Crystal record: Cd4Si3GeP4As4 (P1)

Cd4Si3GeP4As4 was derived from CdSiPAs (Cc) by replacing 25% of the Si by Ge in an ordered pattern.

The geometry is from HSE06 (VASP, 500 eV cutoff). Values from r2SCAN (VASP) and the machine-learned potential SevenNet-l3i5 follow a separate relaxation.

Computing times, on virtual CPUs of a shared Intel Xeon server
Method | k-points | One run
HSE06 (VASP) | 3×3×2 | 11 min on 16 CPUs
r2SCAN (VASP) | 4×4×3 | 3 min on 6 CPUs
LAK (VASP) | 4×4×3 | 6.6 min on 4 CPUs
PBE0 (VASP) | 2×2×2 | 3.7 min on 12 CPUs
SevenNet-l3i5 | n/a | under 1 s on 1 CPU
One run is the wall time to compute the 16-atom cell from scratch, at fixed geometry with those k-points, plus any analysis of its bands, orbitals and charges, which differs between methods. Semilocal runs correct the energies, forces and stresses of HSE06 (VASP) for a coarse k-mesh, and a single run's time leaves them out.

The formation energy's elemental references include orthorhombic P. The HSE06 k-mesh is coarse, which can put its gap about 0.05 eV off.

The crystal is triclinic (P1). Its primitive cell in POSCAR format:
Cd4Si3GeP4As4
1.0
-0.0784 -4.1195 -5.3932
-0.0784 4.1155 -5.3902
8.236 0 -0.0043
Ge Si P As Cd
1 3 4 4 4
Direct
0.8698 0.6294 0.2629
0.3699 0.1309 0.7634
0.3795 0.6206 0.0114
0.8814 0.1186 0.5159
0.9795 0.7755 0.493
0.4741 0.2752 0.9863
0.5143 0.7271 0.2364
0.0249 0.2266 0.7368
0.4819 0.7712 0.781
0.982 0.2602 0.2807
0.022 0.7346 0.0248
0.5215 0.2295 0.531
0.3691 0.6315 0.5027
0.8653 0.135 0.9988
0.3833 0.1182 0.2506
0.8824 0.6169 0.7508

At 0 K, SevenNet-l3i5 finds no imaginary vibration in a supercell of 64 atoms.

Method | Band gap (eV) | Formation energy (eV/atom) | Volume per atom (Å³) | Bulk modulus (GPa)
HSE06 | 1.77 | −0.210 | 22.86 | n/a
r2SCAN | 1.33 | −0.217 | 22.86 | n/a
SevenNet-l3i5 | n/a | −0.161 | 23.66 | 62

In HSE06 the gap is direct in this ordered cell; the valence edge is mainly As p and P p. PBE0 typically makes a semiconductor's gap 0.5 eV too wide. The hybrid PBE0 in the program VASP disagrees on the band gap, giving 2.45 eV. Local-orbital LDA in the program PySCF disagrees on the band gap, giving 0.79 eV.